Crystal record: MgBeSnPbP4 (Ama2)

This crystal was derived from MgBeSn2P4 (I-4) by replacing 50% of the Sn by Pb in an ordered pattern, then rearranging the Mg and Pb atoms into a pattern of space group Ama2.

Method
Structure relaxed by r2SCAN in the program VASP. Relaxed separately: PBEsol (VASP), the machine-learned potential PET-OMAD-S+D3(BJ) and SG4 (VASP).

Computing times, on virtual CPUs of a shared Intel Xeon server
Method | k-points | One run
r2SCAN (VASP) | 4×4×4 | not given
r2SCAN (GPAW) | 4×4×4 | 7.3 min on 8 CPUs
PBEsol (VASP) | 4×4×4 | not given
SG4 (VASP) | 4×4×4 | not given
SCAN (VASP) | 4×4×4 | not given
r2SCANh (VASP) | 2×2×2 | not given
HSE06 (VASP) | 2×2×2 | not given
PET-OMAD-S+D3(BJ) | n/a | under 1 s on 1 CPU
One run is the wall time to compute the 16-atom cell from scratch, at fixed geometry with those k-points, plus any analysis of its bands, orbitals and charges, which differs between methods.

The formation energy's elemental references include orthorhombic P. SG4 is a GGA for solids, built on the semiclassical atom's expansion to fourth order.

Structure
data_MgBeSnPbP4
_symmetry_space_group_name_H-M 'Ama2'
_symmetry_Int_Tables_number 40
_cell_length_a 7.957
_cell_length_b 7.956
_cell_length_c 11.596
_cell_angle_alpha 90
_cell_angle_beta 90
_cell_angle_gamma 90
loop_
_atom_site_label
_atom_site_fract_x
_atom_site_fract_y
_atom_site_fract_z
Be1 0.75 0.235 0.2512
Mg1 0 0 0.0101
Pb1 0 0 0.4906
P1 0.0238 0.2318 0.8622
P2 0.25 0.0233 0.6408
P3 0.75 0.0262 0.1346
Sn1 0.25 0.2363 0.2483

Mg has 4 P at 2.47 to 2.53 Å; Be has 4 P at 2.14 to 2.31 Å; Sn has 4 P at 2.47 to 2.60 Å.

Properties
Method | Formation energy (eV/atom) | Volume per atom (Å³) | Bulk modulus (GPa)
r2SCAN | −0.197 | 22.94 | n/a
PBEsol | −0.099 | 22.61 | n/a
PET-OMAD-S+D3(BJ) | −0.058 | 21.83 | 65
SG4 | −0.059 | 22.39 | n/a

It has no band gap in r2SCAN.

Stability
At 0 K, PET-OMAD-S+D3(BJ) finds no imaginary vibration in a supercell of 64 atoms. In r2SCAN another ordering, of space group I-4, lies 29 meV/atom lower.